Computed properties of TiTaNb3Ru5 (Pm)

The starting structure is that of NbRu (Pm-3m), with 1/5 of the Nb replaced by Ti and 1/5 of the Nb replaced by Ta in one ordered arrangement.

Method
PBE: plane-wave DFT, gave the structure
SevenNet-l3i5: machine-learned potential, relaxed for itself
r2SCAN: meta-GGA DFT, relaxed for itself

Computing times, on virtual CPUs of a shared Intel Xeon (Granite Rapids) server
Method | k-points | One run
PBE | 5×11×5 | 4.9 min on 1 CPU
r2SCAN | 5×11×5 | 2.7 min on 2 CPUs
SevenNet-l3i5 | n/a | under 1 s on 1 CPU
One run is the wall time to compute the 10-atom cell from scratch, at fixed geometry with those k-points, plus any analysis of its bands, orbitals and charges, which differs between methods.

The density of states is a broadened average over interpolated bands, and can be 20% or more from the value at the Fermi level itself.

Structure
The crystal is monoclinic (Pm). Its primitive cell in extended XYZ format, in Å:
10
Lattice="-0.2388 0 6.9338 0 -3.0984 0 7.3173 0 -0.2379" pbc="T T T"
Ti 5.711 0 3.948
Nb 1.467 0 2.939
Nb 2.667 0 5.307
Nb 4.296 0 1.079
Ru 6.499 -1.549 1.895
Ru 0.352 -1.549 4.956
Ru 2.113 -1.549 0.659
Ru 3.778 -1.549 3.217
Ru 4.964 -1.549 6.012
Ta 0.007 0 0.119

Stability
At 0 K, SevenNet-l3i5 finds almost no stiffness against one strain.

Properties
Formation energy (eV/atom): PBE gives −0.376, SevenNet-l3i5 gives −0.345, r2SCAN gives −0.440
Volume per atom (Å³): PBE gives 15.70, SevenNet-l3i5 gives 15.92, r2SCAN gives 15.49
Density of states at E_F (states/eV per atom): PBE gives 0.54, r2SCAN gives 0.36

It has no band gap in PBE, and the states at the Fermi level are mainly Nb d and Ru d.